Hexagonal Nb2V2AlB3 from first principles

The starting structure is that of Nb4AlC3 (P63/mmc), with the Nb on one of its sites replaced by V, and C replaced by B.

VASP relaxed the atoms and the lattice in PBE, with PBE PAW potentials (B, Al, V_pv, Nb_pv), a 520 eV cutoff, Gaussian smearing of 0.1 eV and 10×10×1 k-points along the computed cell's own vectors. The spins are collinear and spin–orbit coupling is left out, so no moment has an orbital part. An atom's moment is the part within a sphere round it, so the atoms' moments needn't add up to the cell's.

Computing times, on virtual CPUs of a shared Intel Xeon server
Method | k-points | Work | Runs | Total CPU time
PBE (VASP) | 10×10×1 | 1 cell of 16 atoms, relaxed | 5 | 39 min
A total includes any relaxation, mostly from another method's geometry, and further runs for band edges, spin states, other properties or references, whose cells and meshes can differ.

The PBE formation energy is against the pure elements, each relaxed by the same method, and has no fitted corrections. In a test on known compounds, such values lay typically 0.05 eV per atom from measured enthalpies, and over 0.18 in one case of ten. It doesn't show whether the crystal is stable against other compounds.

The crystal is hexagonal (P63/mmc). Its 16-atom cell in fractional coordinates:
a, b, c = 3.17, 3.17, 23.255 Å; α, β, γ = 90°, 90°, 120°
B 0.3333 0.6667 0.8994
B 0.6667 0.3333 0.3994
B 0.6667 0.3333 0.1006
B 0 0 0.5
B 0.3333 0.6667 0.6006
B 0 0 0
Al 0.3333 0.6667 0.25
Al 0.6667 0.3333 0.75
V 0.6667 0.3333 0.9508
V 0.3333 0.6667 0.4508
V 0.3333 0.6667 0.0492
V 0.6667 0.3333 0.5492
Nb 0 0 0.8453
Nb 0 0 0.3453
Nb 0 0 0.1547
Nb 0 0 0.6547

Spin moments in μB, in the same order of atoms:
PBE: 0.00 0.00 0.00 0.00 0.00 0.00 0.00 0.00 0.00 0.00 0.00 0.00 0.00 0.00 0.00 0.00

Net spin moment of the 16-atom cell: PBE gives 0.00 μB
Formation energy: PBE gives −0.410 eV/atom
Volume: PBE gives 12.65 Å³ per atom

In PBE the state given has no atom with a moment of 0.1 μB or more, and no gap or one of under 0.1 eV. Its spins started with sizes of 2.5 μB on V. The crystal was first relaxed from a start with parallel spins, and two other patterns of signs were then tried at that geometry. Both ended with much the same moments as the first. An order that wasn't tried may lie lower. The relaxation kept the symmetry of the atoms and their starting spins. Any distortions of under 0.02 Å were then averaged out.